Relaxed structures: LiAl

The amount of Zn in LiAl was varied, by putting it in place of one Al atom in cells of 64, 32 and 16 atoms. In each cell the atoms and the lattice relaxed.

LiAl (Fd-3m), relaxed in r2SCAN (VASP):
{"group": "Fd-3m", "origin": 2, "cell": {"a": 6.329}, "sites": [["Al", "8b", 0.125, 0.125, 0.625], ["Li", "8a", 0.125, 0.125, 0.125]]}

LiAl (Fd-3m), relaxed in PBE+D3 (Quantum ESPRESSO):
{"group": "Fd-3m", "origin": 2, "cell": {"a": 6.284}, "sites": [["Al", "8b", 0.125, 0.125, 0.625], ["Li", "8a", 0.125, 0.125, 0.125]]}

LiAl (Fd-3m), relaxed in MS2 (GPAW):
{"group": "Fd-3m", "origin": 2, "cell": {"a": 6.326}, "sites": [["Al", "8b", 0.125, 0.125, 0.625], ["Li", "8a", 0.125, 0.125, 0.125]]}

Zn substituting for Al in LiAl (Fd-3m), 3.12% Zn, relaxed in r2SCAN (VASP):
{"group": "I-43m", "cell": {"a": 12.63}, "sites": [["Al", "6b", 0, 0, 0.5], ["Al", "8c", 0.1228, 0.1228, 0.1228], ["Al", "24g", 0.0002, 0.2493, 0.2493], ["Al", "24g", 0.1249, 0.3748, 0.3748], ["Li", "8c", 0.1205, 0.1205, 0.8795], ["Li", "8c", 0.2498, 0.2498, 0.2498], ["Li", "12d", 0, 0.25, 0.5], ["Li", "12e", 0, 0, 0.2514], ["Li", "24g", 0.1249, 0.3747, 0.6253], ["Zn", "2a", 0, 0, 0]]}

Zn substituting for Al in LiAl (Fd-3m), 3.12% Zn, relaxed in PBEsol (GPAW):
{"group": "I-43m", "cell": {"a": 12.651}, "sites": [["Al", "6b", 0, 0, 0.5], ["Al", "8c", 0.1224, 0.1224, 0.1224], ["Al", "24g", 0.0002, 0.2492, 0.2492], ["Al", "24g", 0.1248, 0.3748, 0.3748], ["Li", "8c", 0.1206, 0.1206, 0.8794], ["Li", "8c", 0.2499, 0.2499, 0.2499], ["Li", "12d", 0, 0.25, 0.5], ["Li", "12e", 0, 0, 0.251], ["Li", "24g", 0.1248, 0.3746, 0.6254], ["Zn", "2a", 0, 0, 0]]}

Zn substituting for Al in LiAl (Fd-3m), 3.12% Zn, relaxed in PW91 (SIESTA):
{"group": "I-43m", "cell": {"a": 12.736}, "sites": [["Al", "6b", 0, 0, 0.5], ["Al", "8c", 0.1228, 0.1228, 0.1228], ["Al", "24g", 0, 0.2493, 0.2493], ["Al", "24g", 0.1248, 0.3749, 0.3749], ["Li", "8c", 0.12, 0.12, 0.88], ["Li", "8c", 0.2497, 0.2497, 0.7503], ["Li", "12d", 0, 0.25, 0.5], ["Li", "12e", 0, 0, 0.2506], ["Li", "24g", 0.125, 0.3746, 0.6254], ["Zn", "2a", 0, 0, 0]]}

Zn substituting for Al in LiAl (Fd-3m), 6.25% Zn, relaxed in r2SCAN (GPAW):
{"group": "F-43m", "cell": {"a": 12.661}, "sites": [["Al", "4b", 0, 0, 0.5], ["Al", "16e", 0.1228, 0.1228, 0.1228], ["Al", "16e", 0.1252, 0.1252, 0.6252], ["Al", "24g", 0.0005, 0.25, 0.25], ["Li", "4c", 0.25, 0.25, 0.25], ["Li", "4d", 0.25, 0.25, 0.75], ["Li", "16e", 0.1205, 0.1205, 0.8795], ["Li", "16e", 0.1257, 0.1257, 0.3743], ["Li", "24f", 0, 0, 0.2503], ["Zn", "4a", 0, 0, 0]]}

Zn substituting for Al in LiAl (Fd-3m), 6.25% Zn, relaxed in PBEsol (GPAW):
{"group": "F-43m", "cell": {"a": 12.624}, "sites": [["Al", "4b", 0, 0, 0.5], ["Al", "16e", 0.1225, 0.1225, 0.1225], ["Al", "16e", 0.1252, 0.1252, 0.6252], ["Al", "24g", 0.0007, 0.25, 0.25], ["Li", "4c", 0.25, 0.25, 0.25], ["Li", "4d", 0.25, 0.25, 0.75], ["Li", "16e", 0.1209, 0.1209, 0.8791], ["Li", "16e", 0.1255, 0.1255, 0.3745], ["Li", "24f", 0, 0, 0.2502], ["Zn", "4a", 0, 0, 0]]}

Zn substituting for Al in LiAl (Fd-3m), 6.25% Zn, relaxed in PW91 (SIESTA):
{"group": "F-43m", "cell": {"a": 12.706}, "sites": [["Al", "4b", 0, 0, 0.5], ["Al", "16e", 0.1227, 0.1227, 0.1227], ["Al", "16e", 0.1252, 0.1252, 0.6252], ["Al", "24g", 0.0004, 0.25, 0.25], ["Li", "4c", 0.25, 0.25, 0.25], ["Li", "4d", 0.25, 0.25, 0.75], ["Li", "16e", 0.1203, 0.1203, 0.8797], ["Li", "16e", 0.1256, 0.1256, 0.3744], ["Li", "24f", 0, 0, 0.2505], ["Zn", "4a", 0, 0, 0]]}

Zn substituting for Al in LiAl (Fd-3m), 12.5% Zn, relaxed in r2SCAN (GPAW):
{"group": "P-43m", "cell": {"a": 6.31}, "sites": [["Al", "3d", 0, 0, 0.5], ["Al", "4e", 0.2542, 0.2542, 0.7458], ["Li", "1a", 0, 0, 0], ["Li", "3c", 0, 0.5, 0.5], ["Li", "4e", 0.2572, 0.2572, 0.2572], ["Zn", "1b", 0.5, 0.5, 0.5]]}

Zn substituting for Al in LiAl (Fd-3m), 12.5% Zn, relaxed in PBEsol (GPAW):
{"group": "P-43m", "cell": {"a": 6.29}, "sites": [["Al", "3d", 0, 0, 0.5], ["Al", "4e", 0.2547, 0.2547, 0.7453], ["Li", "1a", 0, 0, 0], ["Li", "3c", 0, 0.5, 0.5], ["Li", "4e", 0.2568, 0.2568, 0.2568], ["Zn", "1b", 0.5, 0.5, 0.5]]}

Zn substituting for Al in LiAl (Fd-3m), 12.5% Zn, relaxed in PBE+D3 (Quantum ESPRESSO):
{"group": "P-43m", "cell": {"a": 6.229}, "sites": [["Al", "3d", 0, 0, 0.5], ["Al", "4e", 0.2539, 0.2539, 0.7461], ["Li", "1a", 0, 0, 0], ["Li", "3c", 0, 0.5, 0.5], ["Li", "4e", 0.2559, 0.2559, 0.2559], ["Zn", "1b", 0.5, 0.5, 0.5]]}

Zn substituting for Al in LiAl (Fd-3m), 12.5% Zn, relaxed in MS2 (GPAW):
{"group": "P-43m", "cell": {"a": 6.281}, "sites": [["Al", "3d", 0, 0, 0.5], ["Al", "4e", 0.2535, 0.2535, 0.7465], ["Li", "1a", 0, 0, 0], ["Li", "3c", 0, 0.5, 0.5], ["Li", "4e", 0.2576, 0.2576, 0.2576], ["Zn", "1b", 0.5, 0.5, 0.5]]}

Zn substituting for Al in LiAl (Fd-3m), 12.5% Zn, relaxed in PW91 (SIESTA):
{"group": "P-43m", "cell": {"a": 6.333}, "sites": [["Al", "3d", 0, 0, 0.5], ["Al", "4e", 0.2545, 0.2545, 0.7455], ["Li", "1a", 0, 0, 0], ["Li", "3c", 0, 0.5, 0.5], ["Li", "4e", 0.2578, 0.2578, 0.2578], ["Zn", "1b", 0.5, 0.5, 0.5]]}
